Relaxed structures: La4GePTe2

Superlattices of La4GePTe2 and Y4GePTe2 were built with (001) interfaces. Each has n planes of La and then n of Y, and n was varied. Indices refer to the conventional cell of the ordered crystal (Cmmm). On the tetragonal axes of the simpler crystal in which P and Ge aren't told apart, (001) is of the type {100}. Each stands free: its atoms and lattice relaxed, so the two kinds of layer share one in-plane lattice. The two pure crystals are given unstrained, in the same structure.

La4GePTe2 (Cmmm), relaxed in HSE06:
{"group": "Cmmm", "cell": {"a": 8.942, "b": 12.588, "c": 4.47}, "sites": [["Ge", "2d", 0, 0, 0.5], ["La", "4g", 0.2467, 0.5, 0], ["La", "4j", 0, 0.2514, 0.5], ["P", "2c", 0, 0.5, 0.5], ["Te", "4e", 0.25, 0.25, 0]]}

La2Y2GePTe2 (Cmmm), 1 + 1 superlattice, relaxed in PBEsol:
{"group": "Cmmm", "cell": {"a": 8.679, "b": 12.037, "c": 4.321}, "sites": [["Ge", "2d", 0, 0, 0.5], ["La", "4j", 0, 0.2537, 0.5], ["P", "2c", 0, 0.5, 0.5], ["Te", "4e", 0.25, 0.25, 0], ["Y", "4g", 0.2478, 0.5, 0]]}

La2Y2GePTe2 (Cmmm), 1 + 1 superlattice, relaxed in HSE06:
{"group": "Cmmm", "cell": {"a": 8.761, "b": 12.182, "c": 4.375}, "sites": [["Ge", "2c", 0, 0.5, 0.5], ["La", "4j", 0, 0.2463, 0.5], ["P", "2d", 0, 0, 0.5], ["Te", "4e", 0.25, 0.25, 0], ["Y", "4g", 0.2482, 0.5, 0]]}

La2Y2GePTe2 (Cmm2), 2 + 2 superlattice, relaxed in PBEsol:
{"group": "Cmm2", "cell": {"a": 8.595, "b": 12.156, "c": 8.589}, "sites": [["Ge", "2a", 0, 0, 0.2408], ["Ge", "2a", 0, 0, 0.7582], ["La", "4d", 0.246, 0.5, 0.4969], ["La", "4e", 0, 0.2524, 0.7531], ["P", "2b", 0, 0.5, 0.2391], ["P", "2b", 0, 0.5, 0.7611], ["Te", "4c", 0.25, 0.25, 0.0116], ["Te", "4c", 0.25, 0.25, 0.4894], ["Y", "4d", 0.2425, 0.5, 0.001], ["Y", "4e", 0, 0.2502, 0.2485]]}

La2Y2GePTe2 (Cmm2), 2 + 2 superlattice, relaxed in HSE06:
{"group": "Cmm2", "cell": {"a": 8.685, "b": 12.292, "c": 8.69}, "sites": [["Ge", "2b", 0, 0.5, 0.242], ["Ge", "2b", 0, 0.5, 0.7591], ["La", "4d", 0.2478, 0, 0.5025], ["La", "4e", 0, 0.2488, 0.2471], ["P", "2a", 0, 0, 0.2384], ["P", "2a", 0, 0, 0.7615], ["Te", "4c", 0.25, 0.25, 0.5113], ["Te", "4c", 0.25, 0.25, 0.9879], ["Y", "4d", 0.2437, 0, 0.9993], ["Y", "4e", 0, 0.2528, 0.7515]]}

La2Y2GePTe2 (Cmmm), 3 + 3 superlattice, relaxed in r2SCAN:
{"group": "Cmmm", "cell": {"a": 8.719, "b": 12.306, "c": 13.138}, "sites": [["Ge", "2c", 0, 0.5, 0.5], ["Ge", "4l", 0, 0.5, 0.1754], ["La", "4g", 0.2497, 0, 0], ["La", "8n", 0, 0.2479, 0.173], ["P", "2d", 0, 0, 0.5], ["P", "4k", 0, 0, 0.1792], ["Te", "4e", 0.25, 0.25, 0], ["Te", "8m", 0.25, 0.25, 0.3441], ["Y", "4j", 0, 0.2545, 0.5], ["Y", "8o", 0.246, 0, 0.3396]]}

La2Y2GePTe2 (Cmmm), 3 + 3 superlattice, relaxed in PBEsol:
{"group": "Cmmm", "cell": {"a": 8.584, "b": 12.12, "c": 12.956}, "sites": [["Ge", "2c", 0, 0.5, 0.5], ["Ge", "4l", 0, 0.5, 0.1752], ["La", "4g", 0.2469, 0, 0], ["La", "8n", 0, 0.2467, 0.1731], ["P", "2d", 0, 0, 0.5], ["P", "4k", 0, 0, 0.1785], ["Te", "4e", 0.25, 0.25, 0], ["Te", "8m", 0.25, 0.25, 0.3437], ["Y", "4j", 0, 0.2508, 0.5], ["Y", "8o", 0.2442, 0, 0.3398]]}

La2Y2GePTe2 (Cmmm), 3 + 3 superlattice, relaxed in HSE06:
{"group": "Cmmm", "cell": {"a": 8.687, "b": 12.262, "c": 13.084}, "sites": [["Ge", "2c", 0, 0.5, 0.5], ["Ge", "4l", 0, 0.5, 0.1757], ["La", "4g", 0.2495, 0, 0], ["La", "8n", 0, 0.2477, 0.1721], ["P", "2d", 0, 0, 0.5], ["P", "4k", 0, 0, 0.1795], ["Te", "4e", 0.25, 0.25, 0], ["Te", "8m", 0.25, 0.25, 0.3439], ["Y", "4j", 0, 0.2545, 0.5], ["Y", "8o", 0.2453, 0, 0.3389]]}

Y4GePTe2 (Cmmm), relaxed in PBEsol:
{"group": "Cmmm", "cell": {"a": 8.383, "b": 11.767, "c": 4.165}, "sites": [["Ge", "2c", 0, 0.5, 0.5], ["P", "2d", 0, 0, 0.5], ["Te", "4e", 0.25, 0.25, 0], ["Y", "4g", 0.2455, 0, 0], ["Y", "4j", 0, 0.2484, 0.5]]}

Y4GePTe2 (Cmmm), relaxed in HSE06:
{"group": "Cmmm", "cell": {"a": 8.449, "b": 11.885, "c": 4.224}, "sites": [["Ge", "2c", 0, 0.5, 0.5], ["P", "2d", 0, 0, 0.5], ["Te", "4e", 0.25, 0.25, 0], ["Y", "4g", 0.2478, 0, 0], ["Y", "4j", 0, 0.2498, 0.5]]}
